Relaxed structures: Sn3Te

In Sn3Te, one Te atom in 8 was replaced by S or I. All runs used one cell of 32 atoms, in which the atoms and the lattice relaxed.

Sn3Te (P4/mmm), relaxed in r2SCAN+D3(BJ):
{"group": "P4/mmm", "cell": {"a": 4.36, "c": 6.184}, "sites": [["Sn", "1a", 0, 0, 0], ["Sn", "1b", 0, 0, 0.5], ["Sn", "1c", 0.5, 0.5, 0], ["Te", "1d", 0.5, 0.5, 0.5]]}

Sn3Te (P4/mmm), relaxed in HSE06:
{"group": "P4/mmm", "cell": {"a": 4.376, "c": 6.209}, "sites": [["Sn", "1a", 0, 0, 0], ["Sn", "1b", 0, 0, 0.5], ["Sn", "1c", 0.5, 0.5, 0], ["Te", "1d", 0.5, 0.5, 0.5]]}

S substituting for Te in Sn3Te (P4/mmm), 1 in 8, relaxed in r2SCAN:
32
Lattice="8.7324 0.0201 6.2157 0 8.8028 6.244 -8.7324 0.0201 6.2157" pbc="T T T"
Te -2.159 2.237 3.146
Sn 0.208 4.193 3.121
S 2.183 2.412 3.27
Sn 2.183 2.237 5.955
Sn -4.357 0.054 6.22
Sn 0.007 0.067 6.199
Sn 4.359 0.067 6.199
Sn -2.184 2.252 6.223
Sn 0.01 4.442 6.228
Sn -4.574 4.213 9.337
Sn 0.024 4.357 9.323
Sn 4.342 4.357 9.323
Te -2.152 6.652 9.337
Sn -0.037 8.733 9.329
Sn 4.403 8.733 9.329
Sn -4.33 8.764 9.327
Te 2.183 2.229 9.382
Te -2.207 2.257 9.362
Te 2.183 6.629 9.378
Sn -0.009 0.074 12.436
Sn 2.183 2.222 12.363
Sn -2.182 2.272 12.439
Sn -4.376 4.462 12.444
Sn -2.174 6.62 12.404
Sn 6.54 6.62 12.404
Sn 2.183 6.663 12.449
Sn 0.026 4.448 12.468
Sn 4.34 4.448 12.468
Sn -6.549 6.667 12.45
Sn -0.036 8.784 15.543
Te -2.215 6.672 15.553
Te 2.183 6.683 15.592

S substituting for Te in Sn3Te (P4/mmm), 1 in 8, relaxed in PBEsol:
32
Lattice="8.6561 0.0058 6.1384 0 8.6585 6.1466 -8.6561 0.0058 6.1384" pbc="T T T"
Sn 0.014 0.007 3.054
Te -2.156 2.185 3.098
S 2.164 2.255 3.154
Sn 2.164 2.174 5.897
Sn -4.316 0.035 6.137
Sn -0.004 0.041 6.127
Sn 4.332 0.041 6.127
Sn 0.017 4.355 6.133
Sn -2.165 2.207 6.159
Sn -4.343 0.013 9.192
Te -2.172 2.19 9.236
Te 2.164 2.153 9.222
Sn -8.469 4.146 9.203
Sn -4.515 4.146 9.203
Sn 0.028 4.299 9.2
Sn 4.3 4.299 9.2
Te -6.492 6.514 9.241
Te -2.139 6.504 9.194
Te 2.164 6.509 9.242
Sn -4.296 8.63 9.2
Sn -2.16 6.499 12.244
Sn 6.488 6.499 12.244
Sn -0.012 0.04 12.276
Sn -2.163 2.212 12.298
Sn 2.164 2.167 12.261
Sn -4.345 4.36 12.272
Sn 0.023 4.355 12.289
Sn 4.305 4.355 12.289
Sn -6.492 6.539 12.299
Sn 2.164 6.538 12.3
Te -2.189 6.51 15.332
Sn -0.032 8.635 15.338

S substituting for Te in Sn3Te (P4/mmm), 1 in 8, relaxed in r2SCAN+D3(BJ):
32
Lattice="8.6772 0.0125 6.1679 0 8.7205 6.1854 -8.6772 0.0125 6.1679" pbc="T T T"
Te -2.15 2.211 3.116
S 2.169 2.358 3.22
Sn 2.169 2.206 5.922
Sn 0.006 0.055 6.149
Sn 4.333 0.055 6.149
Sn -4.33 0.043 6.167
Sn -2.17 2.224 6.176
Sn 0.01 4.393 6.172
Sn 0.025 4.322 9.246
Sn 4.313 4.322 9.246
Sn -4.304 8.688 9.244
Sn -0.027 8.672 9.246
Te -2.189 2.223 9.284
Te 2.169 2.191 9.292
Sn -8.476 4.175 9.258
Sn -4.54 4.175 9.258
Te -2.141 6.573 9.258
Te 2.169 6.562 9.291
Sn -0.008 0.055 12.335
Sn -2.168 2.236 12.344
Sn 2.169 2.19 12.286
Sn -4.349 4.406 12.34
Sn -2.16 6.551 12.317
Sn 6.498 6.551 12.317
Sn 0.024 4.393 12.363
Sn 4.314 4.393 12.363
Sn -6.508 6.592 12.352
Sn 2.169 6.59 12.352
Te -2.198 6.586 15.426
Sn -4.312 8.684 15.414
Sn -0.034 8.701 15.411
Te 2.169 6.598 15.457

S substituting for Te in Sn3Te (P4/mmm), 1 in 8, relaxed in HSE06:
32
Lattice="8.7082 0.0201 6.1956 0 8.7829 6.2239 -8.7082 0.0201 6.1956" pbc="T T T"
Te -2.154 2.231 3.142
Sn 0.212 4.169 3.11
S 2.177 2.392 3.254
Sn 2.177 2.238 5.93
Sn -4.34 0.069 6.198
Sn 0.002 0.082 6.179
Sn 4.352 0.082 6.179
Sn -2.178 2.263 6.198
Sn 0.015 4.447 6.209
Te -2.2 2.251 9.338
Sn -4.566 4.189 9.306
Sn 0.035 4.322 9.291
Sn 4.319 4.322 9.291
Te -2.144 6.623 9.311
Te 6.498 6.623 9.311
Sn -4.305 8.721 9.294
Sn -0.038 8.698 9.298
Sn 4.392 8.698 9.298
Te 2.177 2.21 9.353
Te -6.531 6.648 9.352
Te 2.177 6.612 9.354
Sn 2.177 2.226 12.325
Sn -0.014 0.089 12.394
Sn -2.176 2.283 12.394
Sn -4.369 4.467 12.404
Sn 0.029 4.454 12.427
Sn 4.325 4.454 12.427
Sn -2.168 6.615 12.364
Sn 6.522 6.615 12.364
Sn -6.531 6.667 12.409
Sn 2.177 6.663 12.407
Sn -0.049 8.741 15.49

I substituting for Te in Sn3Te (P4/mmm), 1 in 8, relaxed in r2SCAN:
{"group": "I4/mmm", "cell": {"a": 12.457, "c": 12.522}, "sites": [["I", "2a", 0, 0, 0], ["Sn", "4d", 0, 0.5, 0.25], ["Sn", "4e", 0, 0, 0.2586], ["Sn", "8f", 0.25, 0.25, 0.25], ["Sn", "8i", 0, 0.259, 0], ["Sn", "8j", 0, 0.2493, 0.5], ["Sn", "16n", 0, 0.249, 0.2498], ["Te", "2b", 0, 0, 0.5], ["Te", "4c", 0, 0.5, 0], ["Te", "8h", 0.2498, 0.2498, 0]]}

I substituting for Te in Sn3Te (P4/mmm), 1 in 8, relaxed in PBEsol:
{"group": "I4/mmm", "cell": {"a": 12.331, "c": 12.369}, "sites": [["I", "2a", 0, 0, 0], ["Sn", "4d", 0, 0.5, 0.25], ["Sn", "4e", 0, 0, 0.2575], ["Sn", "8f", 0.25, 0.25, 0.25], ["Sn", "8i", 0, 0.2578, 0], ["Sn", "8j", 0, 0.2494, 0.5], ["Sn", "16n", 0, 0.2495, 0.2497], ["Te", "2b", 0, 0, 0.5], ["Te", "4c", 0, 0.5, 0], ["Te", "8h", 0.2498, 0.2498, 0]]}

I substituting for Te in Sn3Te (P4/mmm), 1 in 8, relaxed in r2SCAN+D3(BJ):
{"group": "I4/mmm", "cell": {"a": 12.376, "c": 12.424}, "sites": [["I", "2a", 0, 0, 0], ["Sn", "4d", 0, 0.5, 0.25], ["Sn", "4e", 0, 0, 0.2581], ["Sn", "8f", 0.25, 0.25, 0.25], ["Sn", "8i", 0, 0.2585, 0], ["Sn", "8j", 0, 0.2493, 0.5], ["Sn", "16n", 0, 0.2495, 0.2498], ["Te", "2b", 0, 0, 0.5], ["Te", "4c", 0, 0.5, 0], ["Te", "8h", 0.2497, 0.2497, 0]]}

I substituting for Te in Sn3Te (P4/mmm), 1 in 8, relaxed in HSE06:
{"group": "I4/mmm", "cell": {"a": 12.419, "c": 12.496}, "sites": [["I", "2a", 0, 0, 0], ["Sn", "4d", 0, 0.5, 0.25], ["Sn", "4e", 0, 0, 0.2586], ["Sn", "8f", 0.25, 0.25, 0.25], ["Sn", "8i", 0, 0.259, 0], ["Sn", "8j", 0, 0.2492, 0.5], ["Sn", "16n", 0, 0.2492, 0.2498], ["Te", "2b", 0, 0, 0.5], ["Te", "4c", 0, 0.5, 0], ["Te", "8h", 0.2497, 0.2497, 0]]}
